Relaxed structures: Hf4GeC2S

One point defect at a time was put into Hf4GeC2S: Hf vacancy (site 2 of 2); C interstitial; Hf interstitial. The perfect cell has 32 atoms. Its lattice was held, and the atoms relaxed.

Hf4GeC2S (P-6m2), relaxed in PBEsol:
{"group": "P-6m2", "cell": {"a": 3.302, "c": 12.716}, "sites": [["C", "2i", "2/3", "1/3", 0.2619], ["Ge", "1a", 0, 0, 0], ["Hf", "2g", 0, 0, 0.359], ["Hf", "2h", "1/3", "2/3", 0.1658], ["S", "1d", "1/3", "2/3", 0.5]]}

Hf4GeC2S (P-6m2), relaxed in r2SCAN+D3(BJ)-ATM:
{"group": "P-6m2", "cell": {"a": 3.328, "c": 12.712}, "sites": [["C", "2i", "2/3", "1/3", 0.2619], ["Ge", "1a", 0, 0, 0], ["Hf", "2g", 0, 0, 0.3579], ["Hf", "2h", "1/3", "2/3", 0.1651], ["S", "1d", "1/3", "2/3", 0.5]]}

A neutral Hf vacancy (site 2 of 2) in Hf4GeC2S (P-6m2), 32-atom cell, relaxed in r2SCAN:
{"group": "P3m1", "cell": {"a": 6.672, "c": 12.748}, "sites": [["C", "1c", "2/3", "1/3", 0.2586], ["C", "1c", "2/3", "1/3", 0.7364], ["C", "3d", 0.1678, 0.3356, 0.7373], ["C", "3d", 0.1744, 0.3488, 0.2676], ["Ge", "1b", "1/3", "2/3", 0.0021], ["Ge", "3d", 0.3098, 0.1549, 0.0033], ["Hf", "1a", 0, 0, 0.8313], ["Hf", "1b", "1/3", "2/3", 0.3606], ["Hf", "1b", "1/3", "2/3", 0.6416], ["Hf", "3d", 0.0027, 0.5013, 0.1654], ["Hf", "3d", 0.3248, 0.1624, 0.3521], ["Hf", "3d", 0.3334, 0.1667, 0.6413], ["Hf", "3d", 0.5006, 0.0011, 0.8344], ["S", "1a", 0, 0, 0.4984], ["S", "3d", 0.5017, 0.0034, 0.5003]]}

A neutral Hf vacancy (site 2 of 2) in Hf4GeC2S (P-6m2), 32-atom cell, relaxed in PBEsol:
{"group": "P3m1", "cell": {"a": 6.604, "c": 12.716}, "sites": [["C", "1c", "2/3", "1/3", 0.2591], ["C", "1c", "2/3", "1/3", 0.7364], ["C", "3d", 0.1676, 0.3352, 0.7373], ["C", "3d", 0.1734, 0.3469, 0.2668], ["Ge", "1b", "1/3", "2/3", 0.002], ["Ge", "3d", 0.3114, 0.1557, 0.0036], ["Hf", "1a", 0, 0, 0.8308], ["Hf", "1b", "1/3", "2/3", 0.3614], ["Hf", "1b", "1/3", "2/3", 0.6404], ["Hf", "3d", 0.0026, 0.5013, 0.1665], ["Hf", "3d", 0.3258, 0.1629, 0.3538], ["Hf", "3d", 0.3332, 0.1666, 0.6401], ["Hf", "3d", 0.5004, 0.0009, 0.8337], ["S", "1a", 0, 0, 0.4986], ["S", "3d", 0.5016, 0.0031, 0.5]]}

A neutral C interstitial in Hf4GeC2S (P-6m2), 32-atom cell, relaxed in r2SCAN:
{"group": "P-6m2", "cell": {"a": 6.672, "c": 12.748}, "sites": [["C", "1a", 0, 0, 0], ["C", "2i", "2/3", "1/3", 0.2638], ["C", "6n", 0.1677, 0.3355, 0.2642], ["Ge", "1c", "1/3", "2/3", 0], ["Ge", "3j", 0.3432, 0.1716, 0], ["Hf", "2g", 0, 0, 0.1684], ["Hf", "2h", "1/3", "2/3", 0.3584], ["Hf", "6n", 0.3342, 0.1671, 0.3592], ["Hf", "6n", 0.5003, 0.0006, 0.1671], ["S", "1b", 0, 0, 0.5], ["S", "3k", 0.5002, 0.0003, 0.5]]}

A neutral C interstitial in Hf4GeC2S (P-6m2), 32-atom cell, relaxed in PBEsol:
{"group": "P-6m2", "cell": {"a": 6.604, "c": 12.716}, "sites": [["C", "1a", 0, 0, 0], ["C", "2i", "2/3", "1/3", 0.2637], ["C", "6n", 0.1677, 0.3353, 0.2642], ["Ge", "1c", "1/3", "2/3", 0], ["Ge", "3j", 0.3457, 0.1729, 0], ["Hf", "2g", 0, 0, 0.1687], ["Hf", "2h", "1/3", "2/3", 0.3597], ["Hf", "6n", 0.334, 0.167, 0.3604], ["Hf", "6n", 0.5001, 0.0001, 0.1678], ["S", "1b", 0, 0, 0.5], ["S", "3k", 0.5002, 0.0004, 0.5]]}

A neutral Hf interstitial in Hf4GeC2S (P-6m2), 32-atom cell, relaxed in r2SCAN:
{"group": "Amm2", "cell": {"a": 12.748, "b": 6.672, "c": 11.556}, "sites": [["C", "4c", 0.23, 0, 0.1593], ["C", "4c", 0.2303, 0, 0.6644], ["C", "8f", 0.2314, 0.2498, 0.4073], ["Ge", "4e", 0.5, 0.2016, 0.4343], ["Ge", "4e", 0.5, 0.2129, 0.7246], ["Hf", "2b", 0.5, 0, 0.0753], ["Hf", "4c", 0.1387, 0, 0.9923], ["Hf", "4c", 0.1394, 0, 0.4927], ["Hf", "4c", 0.3335, 0, 0.3231], ["Hf", "4c", 0.3337, 0, 0.831], ["Hf", "8f", 0.1389, 0.2494, 0.2442], ["Hf", "8f", 0.3226, 0.2459, 0.576], ["S", "2a", 0, 0, 0.3274], ["S", "2a", 0, 0, 0.8265], ["S", "4d", 0, 0.2498, 0.0759]]}

A neutral Hf interstitial in Hf4GeC2S (P-6m2), 32-atom cell, relaxed in PBEsol:
{"group": "Amm2", "cell": {"a": 12.716, "b": 6.604, "c": 11.439}, "sites": [["C", "4c", 0.2306, 0, 0.3357], ["C", "4c", 0.231, 0, 0.8408], ["C", "8f", 0.2323, 0.2493, 0.5925], ["Ge", "4e", 0.5, 0.1998, 0.5651], ["Ge", "4e", 0.5, 0.2091, 0.2763], ["Hf", "2b", 0.5, 0, 0.9243], ["Hf", "4c", 0.1378, 0, 0.0077], ["Hf", "4c", 0.1379, 0, 0.5072], ["Hf", "4c", 0.3328, 0, 0.6769], ["Hf", "4c", 0.333, 0, 0.1693], ["Hf", "8f", 0.1378, 0.2492, 0.7558], ["Hf", "8f", 0.3226, 0.2455, 0.4239], ["S", "2a", 0, 0, 0.1735], ["S", "2a", 0, 0, 0.6727], ["S", "4d", 0, 0.2495, 0.924]]}

A neutral Hf interstitial in Hf4GeC2S (P-6m2), 32-atom cell, relaxed in r2SCAN+D3(BJ)-ATM:
{"group": "Amm2", "cell": {"a": 12.712, "b": 6.656, "c": 11.529}, "sites": [["C", "4c", 0.2302, 0, 0.1592], ["C", "4c", 0.2304, 0, 0.6645], ["C", "8f", 0.2316, 0.2497, 0.4073], ["Ge", "4e", 0.5, 0.2017, 0.4342], ["Ge", "4e", 0.5, 0.2127, 0.7245], ["Hf", "2b", 0.5, 0, 0.0753], ["Hf", "4c", 0.1387, 0, 0.9923], ["Hf", "4c", 0.1392, 0, 0.4927], ["Hf", "4c", 0.3338, 0, 0.323], ["Hf", "4c", 0.334, 0, 0.8311], ["Hf", "8f", 0.1388, 0.2493, 0.2442], ["Hf", "8f", 0.3228, 0.2457, 0.576], ["S", "2a", 0, 0, 0.3274], ["S", "2a", 0, 0, 0.8265], ["S", "4d", 0, 0.2498, 0.0759]]}
